Crystal record: CuIrS2 (C2/m)

The starting structure is a calculated one from the Alexandria database (agm003137427).

VASP relaxed the cell in HSE06, with PBE PAW potentials (S, Cu, Ir), a 500 eV cutoff, Gaussian smearing of 0.02 eV, 25% exact exchange screened at 0.2 1/Å, Pulay mixing, and energies, forces and stresses corrected to twice the k-points along each axis by r2SCAN's change. A copy was also relaxed with r2SCAN (VASP) and the machine-learned potential PET-OMAD-S.

Computing times, on virtual CPUs of a shared Intel Xeon server
Method | k-points | One run
HSE06 (VASP) | 4×4×2 | 13 min on 16 CPUs
r2SCAN (VASP) | 8×8×4 | 6.6 min on 8 CPUs
PET-OMAD-S | n/a | under 1 s on 1 CPU
One run is the wall time to compute the 8-atom cell from scratch, at fixed geometry with those k-points, plus any analysis of its bands, orbitals and charges, which differs between methods. Semilocal runs correct the energies, forces and stresses of HSE06 (VASP) for a coarse k-mesh, and a single run's time leaves them out.

Spin-orbit coupling is left out of the properties listed below, though the crystal holds Ir. The formation energy's elemental references include the S8 molecule. The HSE06 k-mesh is coarse, which can put its gap about 0.1 eV off.

Band gap (eV): HSE06 gives 1.39, r2SCAN gives 0.50
Formation energy (eV/atom): HSE06 gives −0.441, r2SCAN gives −0.361, PET-OMAD-S gives −0.302
Volume per atom (Å³): HSE06 gives 16.87, r2SCAN gives 16.72, PET-OMAD-S gives 16.36
Bulk modulus (GPa): PET-OMAD-S gives 124

In HSE06 the gap is indirect.

At 0 K, PBEsol in the program GPAW finds no imaginary vibration at the zone centre.

The crystal is monoclinic (C2/m). Its primitive cell in fractional coordinates:
a, b, c = 6.459, 6.459, 6.278 Å; α, β, γ = 103.33°, 103.33°, 32.05°
S 0.156 0.156 0.8683
S 0.844 0.844 0.1317
S 0.3511 0.3511 0.6178
S 0.6489 0.6489 0.3822
Cu 0.0252 0.0252 0.252
Cu 0.9748 0.9748 0.748
Ir 0.2484 0.2484 0.2465
Ir 0.7516 0.7516 0.7535